Relaxed structures: Al6NP4As

One point defect at a time was put into Al6NP4As: Al vacancy (site 4 of 6); P-on-As antisite. The perfect cell has 48 atoms. Its lattice was held, and the atoms relaxed.

Al6NP4As (Pm), relaxed in r2SCAN:
{"group": "Pm", "cell": {"a": 6.511, "b": 3.772, "c": 9.23, "beta": 90.37}, "sites": [["Al", "1a", 0.0406, 0, 0.9862], ["Al", "1a", 0.3407, 0, 0.7096], ["Al", "1a", 0.662, 0, 0.3235], ["Al", "1b", 0.1702, 0.5, 0.3375], ["Al", "1b", 0.4649, 0.5, 0.9804], ["Al", "1b", 0.8277, 0.5, 0.6668], ["As", "1b", 0.1782, 0.5, 0.5996], ["N", "1a", 0.3297, 0, 0.9182], ["P", "1a", 0.005, 0, 0.2448], ["P", "1a", 0.6563, 0, 0.5818], ["P", "1b", 0.4923, 0.5, 0.2334], ["P", "1b", 0.8322, 0.5, 0.9184]]}

Al6NP4As (Pm), relaxed in PBEsol:
{"group": "Pm", "cell": {"a": 6.495, "b": 3.767, "c": 9.221, "beta": 90.52}, "sites": [["Al", "1a", 0.0412, 0, 0.9858], ["Al", "1a", 0.3423, 0, 0.7107], ["Al", "1a", 0.6618, 0, 0.3227], ["Al", "1b", 0.1705, 0.5, 0.3378], ["Al", "1b", 0.4629, 0.5, 0.9794], ["Al", "1b", 0.8272, 0.5, 0.6671], ["As", "1b", 0.1791, 0.5, 0.6003], ["N", "1a", 0.331, 0, 0.9194], ["P", "1a", 0.005, 0, 0.2443], ["P", "1a", 0.6557, 0, 0.5808], ["P", "1b", 0.492, 0.5, 0.2324], ["P", "1b", 0.8314, 0.5, 0.9194]]}

A neutral Al vacancy (site 4 of 6) in Al6NP4As (Pm), 48-atom cell, spin-polarized, relaxed in r2SCAN:
47
Lattice="-6.511 7.5431 0.0209 -6.511 -7.5431 0.0209 6.4815 0 9.2087" pbc="T T T"
P -3.623 -5.657 2.214
P -9.803 -1.922 2.194
P -3.292 -1.85 2.173
P 0.105 0.039 2.235
P -3.312 1.886 2.171
P -6.406 -3.811 2.256
P -6.554 0.004 2.298
P -6.554 3.767 2.298
Al -2.333 -3.83 2.985
Al -2.146 0.034 2.998
Al -8.844 0.058 3.006
Al -2.146 3.737 2.998
Al -5.408 -1.883 3.132
Al -5.429 1.886 3.126
Al -5.408 5.655 3.132
As 1.19 1.886 5.347
P -2.273 -3.775 5.373
P -8.784 0.004 5.394
P -2.223 0.004 5.381
P -2.223 3.767 5.381
As 1.161 -1.872 5.532
As -5.359 1.886 5.547
As -5.35 -1.9 5.553
Al -1.069 1.886 6.133
Al -1.147 -5.657 6.151
Al -1.131 -1.905 6.16
Al -1.131 5.676 6.16
Al -4.34 -3.838 6.58
Al -4.288 -0.005 6.564
Al 2.171 0.067 6.559
Al -4.288 3.777 6.564
P -1.109 -5.657 8.472
N 2.141 -3.758 8.46
P -1.109 -1.896 8.491
N -4.37 -0.014 8.481
N 2.12 -0.003 8.489
P -1.103 1.886 8.483
N 2.12 3.774 8.489
P -1.109 5.667 8.491
Al 3.001 -1.868 9.042
Al 3.001 1.886 9.04
Al 0.268 -3.786 9.091
Al -3.51 -1.903 9.063
Al -6.243 0.015 9.112
Al 0.238 -0.004 9.122
Al -3.522 1.886 9.103
Al 0.238 3.775 9.122

A neutral Al vacancy (site 4 of 6) in Al6NP4As (Pm), 48-atom cell, spin-polarized, relaxed in PBEsol (doubtful):
47
Lattice="-6.4945 7.5331 0.0293 -6.4945 -7.5331 0.0293 6.4532 0 9.1912" pbc="T T T"
P -3.914 -5.65 2.225
P -9.748 -1.971 2.199
P -3.254 -1.796 2.17
P -3.262 1.883 2.174
P -6.17 -3.939 2.292
P -6.599 0.028 2.318
P 0.324 0.172 2.263
P -6.599 3.739 2.318
Al -2.43 -3.838 2.99
Al -8.924 0.072 3.019
Al -2.002 0.066 2.98
Al -2.002 3.701 2.98
Al -5.396 -1.865 3.108
Al -5.393 1.883 3.136
Al -5.396 5.632 3.108
As 1.188 1.883 5.23
P -2.316 -3.784 5.371
P -8.81 0.017 5.4
P -2.197 0.015 5.359
P -2.197 3.752 5.359
As -5.335 -1.906 5.538
As 1.159 -1.861 5.509
As -5.341 1.883 5.559
Al -1.14 -1.914 6.147
Al -1.14 5.68 6.147
Al -1.156 -5.65 6.155
Al -1.032 1.883 6.171
Al -4.379 -3.872 6.597
Al -4.262 -0.017 6.558
Al 2.116 0.105 6.567
Al -4.262 3.784 6.558
N 2.137 -3.734 8.444
P -1.118 -5.65 8.48
P -1.131 -1.902 8.484
N -4.358 -0.032 8.474
N 2.079 0.01 8.496
P -1.172 1.883 8.52
N 2.079 3.757 8.496
P -1.131 5.668 8.484
Al -3.532 -1.904 9.046
Al 2.962 -1.862 9.017
Al 2.963 1.883 9.025
Al 0.267 -3.768 9.101
Al -6.228 0.002 9.13
Al 0.198 -0.001 9.125
Al -3.584 1.883 9.084
Al 0.198 3.767 9.125

A neutral P-on-As antisite in Al6NP4As (Pm), 48-atom cell, relaxed in r2SCAN:
48
Lattice="-6.511 7.5431 0.0209 -6.511 -7.5431 0.0209 6.4815 0 9.2087" pbc="T T T"
P -9.824 -1.889 2.18
P -3.313 -1.882 2.16
P -9.834 1.886 2.194
P -3.31 1.886 2.164
P -6.477 -3.783 2.294
P -6.487 0.001 2.279
P 0.034 0.011 2.274
P -6.487 3.771 2.279
Al -2.212 -3.772 2.99
Al -8.723 0.001 3.011
Al -2.206 0 2.994
Al -2.206 3.772 2.994
Al -5.414 -1.885 3.132
Al -5.411 1.886 3.131
Al -5.414 5.657 3.132
Al -5.408 -5.657 3.195
P -2.271 -3.78 5.375
P -8.782 0.008 5.396
P -2.238 0.005 5.379
P -2.238 3.766 5.379
As 1.142 -1.881 5.531
P 1.138 1.886 5.539
As -5.369 -1.89 5.552
As -5.367 1.886 5.551
Al -1.092 1.886 6.144
Al -1.143 -5.657 6.158
Al -1.147 -1.897 6.157
Al -1.147 5.668 6.157
Al -4.345 -3.811 6.542
Al 2.166 0.039 6.521
Al -4.304 0 6.561
Al -4.304 3.772 6.561
P -1.119 -5.657 8.482
N 2.124 -3.771 8.467
P -1.115 -1.892 8.482
N -4.387 0 8.488
N 2.11 0.022 8.453
P -1.118 1.886 8.471
N 2.11 3.75 8.453
P -1.115 5.663 8.482
Al 3 -1.881 9.031
Al 2.99 1.886 9.036
Al 0.241 -3.778 9.109
Al -3.511 -1.89 9.052
Al -6.27 0.006 9.13
Al 0.232 0.004 9.1
Al -3.512 1.886 9.061
Al 0.232 3.768 9.1

A neutral P-on-As antisite in Al6NP4As (Pm), 48-atom cell, relaxed in PBEsol:
48
Lattice="-6.4945 7.5331 0.0293 -6.4945 -7.5331 0.0293 6.4532 0 9.1912" pbc="T T T"
P -9.805 -1.887 2.181
P -3.311 -1.879 2.152
P -9.817 1.883 2.197
P -3.306 1.883 2.159
P -6.464 -3.779 2.298
P -6.474 0 2.281
P 0.031 0.013 2.269
P -6.474 3.766 2.281
Al -2.213 -3.767 2.981
Al -8.707 0 3.01
Al -2.206 -0.001 2.988
Al -2.206 3.767 2.988
Al -5.403 -1.883 3.138
Al -5.399 1.883 3.137
Al -5.403 5.65 3.138
Al -5.397 -5.65 3.207
P -2.278 -3.775 5.363
P -8.772 0.009 5.392
P -2.241 0.006 5.369
P -2.241 3.761 5.369
As 1.138 -1.879 5.531
P 1.134 1.883 5.54
As -5.356 -1.887 5.56
As -5.354 1.883 5.558
Al -1.097 1.883 6.142
Al -1.15 -5.65 6.154
Al -1.155 -1.896 6.156
Al -1.155 5.663 6.156
Al -4.335 -3.807 6.55
Al 2.16 0.041 6.52
Al -4.291 0 6.571
Al -4.291 3.767 6.571
P -1.132 -5.65 8.482
N 2.114 -3.766 8.466
P -1.129 -1.889 8.484
N -4.38 -0.001 8.496
N 2.103 0.021 8.451
P -1.133 1.883 8.472
N 2.103 3.746 8.451
P -1.129 5.656 8.484
Al -3.528 -1.892 9.037
Al 2.967 -1.875 9.007
Al -3.53 1.883 9.048
Al 2.962 1.883 9.016
Al 0.232 -3.772 9.098
Al -6.262 0.006 9.127
Al 0.224 0.004 9.088
Al 0.224 3.762 9.088
